Relaxed structures: CaCo2Sb2

Films of CaCo2Sb2 were cut with (100) or (101) faces. Each has the bulk's composition, and bare surfaces. Indices refer to the conventional cell of the ordered crystal (I4/mmm). The in-plane lattice was held at the bulk's, and all atoms relaxed.

CaCo2Sb2 (I4/mmm), spin-polarized, relaxed in r2SCAN:
{"group": "I4/mmm", "cell": {"a": 4.303, "c": 10.808}, "sites": [["Ca", "2a", 0, 0, 0], ["Co", "4d", 0, 0.5, 0.25], ["Sb", "4e", 0, 0, 0.363]]}

CaCo2Sb2 (I4/mmm), spin-polarized, relaxed in PBEsol:
{"group": "I4/mmm", "cell": {"a": 4.231, "c": 10.835}, "sites": [["Ca", "2a", 0, 0, 0], ["Co", "4d", 0, 0.5, 0.25], ["Sb", "4e", 0, 0, 0.365]]}

The (100) surface of CaCo2Sb2 (I4/mmm), 8.5 Å film, spin-polarized, relaxed in r2SCAN:
20
Lattice="10.8077 0 0 0 4.3033 0 0 0 19.3463" pbc="T T F"
Sb 1.626 2.152 5.707
Sb 9.181 2.152 5.707
Co 2.541 0 6.72
Co 8.266 0 6.72
Ca 5.404 2.152 6.908
Co 2.679 2.152 7.966
Co 8.129 2.152 7.966
Ca 0 0 8.157
Sb 3.857 0 8.95
Sb 6.951 0 8.95
Sb 1.547 2.152 10.396
Sb 9.261 2.152 10.396
Ca 5.404 2.152 11.189
Co 2.725 0 11.38
Co 8.083 0 11.38
Ca 0 0 12.438
Co 2.863 2.152 12.626
Co 7.945 2.152 12.626
Sb 3.778 0 13.64
Sb 7.03 0 13.64

The (100) surface of CaCo2Sb2 (I4/mmm), 8.5 Å film, spin-polarized, relaxed in PBEsol:
20
Lattice="10.8351 0 0 0 4.2308 0 0 0 19.3463" pbc="T T F"
Sb 1.556 2.115 5.908
Sb 9.279 2.115 5.908
Co 2.54 0 6.863
Co 8.295 0 6.863
Ca 5.418 2.115 6.914
Co 2.723 2.115 8.105
Co 8.112 2.115 8.105
Ca 0 0 8.206
Sb 3.846 0 8.953
Sb 6.989 0 8.953
Sb 1.571 2.115 10.393
Sb 9.264 2.115 10.393
Ca 5.418 2.115 11.141
Co 2.695 0 11.241
Co 8.14 0 11.241
Ca 0 0 12.432
Co 2.877 2.115 12.484
Co 7.958 2.115 12.484
Sb 3.861 0 13.438
Sb 6.974 0 13.438

The (101) surface of CaCo2Sb2 (I4/mmm), 11.8 Å film, spin-polarized, relaxed in r2SCAN:
15
Lattice="4.3033 0 0 -2.1516 5.8163 0 0 0 23.7587" pbc="T T F"
Sb 0 5.644 6.09
Co 2.152 4.687 7.07
Ca 0 1.711 7.78
Co 0 4.817 8.49
Sb 2.152 3.7 9.447
Sb 2.152 0.9 10.341
Co 2.152 5.665 10.966
Ca 0 3.078 11.879
Co 2.152 0.491 12.792
Sb 2.152 5.256 13.417
Sb 2.152 2.456 14.312
Co 0 1.339 15.269
Ca 0 4.445 15.979
Co 2.152 1.469 16.689
Sb 0 0.512 17.669

The (101) surface of CaCo2Sb2 (I4/mmm), 11.8 Å film, spin-polarized, relaxed in PBEsol (doubtful):
15
Lattice="4.2308 0 0 -2.1154 5.8159 0 0 0 23.7587" pbc="T T F"
Sb 0 5.296 6.314
Co 2.115 4.507 7.172
Ca 0 1.519 7.833
Co 0 4.807 8.784
Sb 2.115 3.702 9.428
Sb 2.115 0.893 10.361
Co 2.115 5.611 10.974
Ca 0 3.078 11.879
Co 2.115 0.544 12.785
Sb 2.115 5.262 13.398
Sb 2.115 2.453 14.33
Co 0 1.349 14.975
Ca 0 4.637 15.926
Co 2.115 1.649 16.587
Sb 0 0.859 17.444
